Orthorhombic Ho4Gd2Ni2Al from first principles

The starting structure is that of Ho6Ni2Ga (Immm), with the Ho on one of its sites replaced by Gd, and Ga replaced by Al.

Method
VASP relaxed the atoms and the lattice in PBE+U, with PBE PAW potentials (Al, Ni_pv, Gd, Ho_3), a 520 eV cutoff, Gaussian smearing of 0.1 eV, U = 6 eV on Gd f and 4×4×4 k-points along the computed cell's own vectors. The spins are collinear and spin–orbit coupling is left out, so no moment has an orbital part. An atom's moment is the part within a sphere round it, so the atoms' moments needn't add up to the cell's. In a test, a search of spin orders like the one below ended with antiparallel spins for three in four known antiferromagnets, and with parallel ones for seven in eight ferromagnets.

Computing times, on virtual CPUs of a shared Intel Xeon server
Method | k-points | Work | Runs | Total CPU time
PBE+U (VASP) | 4×4×4 | 1 cell of 18 atoms, relaxed | 9 | 53 h
A total includes any relaxation, mostly from another method's geometry, and further runs for band edges, spin states, other properties or references, whose cells and meshes can differ.

The 4f electrons of Ho are frozen in the core, as in Ho³⁺, so no computed moment includes theirs. By Hund's rules the free ion has 10 μB, from spin and orbit together, and a crystal's field can lower that. The PBE+U formation energy is against the pure elements, each relaxed by the same method, and has no fitted corrections. In a test on known compounds, such values lay typically 0.05 eV per atom from measured enthalpies, and over 0.18 in one case of ten. It doesn't show whether the crystal is stable against other compounds.

Structure
The crystal is orthorhombic (Immm). Its 18-atom cell in extended XYZ format, in Å:
18
Lattice="-4.6122 4.8097 5.0242 4.6122 -4.8097 5.0242 4.6122 4.8097 -5.0242" pbc="T T T"
Al 0 0 5.024
Al 0 0 0
Ni 0 3.335 0
Ni 0 6.284 0
Ni 4.612 0 1.201
Ni 0 4.81 3.823
Gd 0 1.894 2.386
Gd 4.612 2.916 2.639
Gd 4.612 2.916 -2.639
Gd 0 1.894 7.663
Ho 2.632 1.735 0
Ho 1.98 3.075 5.024
Ho 6.592 1.735 0
Ho -1.98 3.075 5.024
Ho 2.836 0 3.28
Ho 1.776 4.81 1.744
Ho 1.776 4.81 -1.744
Ho 2.836 0 6.769

Spin moments in μB, without the 4f electrons of Ho, in the same order of atoms:
PBE+U: 0.00 0.00 −0.03 0.03 0.00 0.00 7.01 −7.01 −7.01 7.01 −0.01 0.01 −0.01 0.01 0.00 0.00 0.00 0.00

Results
Property | Method and value
Net spin moment of the 18-atom cell, without the 4f electrons of Ho | PBE+U gives 0.00 μB
Formation energy | PBE+U gives −0.309 eV/atom
Volume | PBE+U gives 24.77 Å³ per atom

In PBE+U the state given has antiparallel spins that cancel, and no gap or one of under 0.1 eV. Its spins started with sizes of 7 μB on Gd. The crystal was first relaxed from a start with the spin of Gd opposed to those of the 3d metals, and two other patterns of signs were then tried at that geometry. The lower lay 3 meV per atom of Gd below the first state, so it was relaxed in its turn and is the one given. The first had parallel spins, with a net moment of 30.02 μB for this cell. So small a difference leaves the true order open. The relaxation kept the symmetry of the atoms and their starting spins. Any distortions of under 0.02 Å were then averaged out.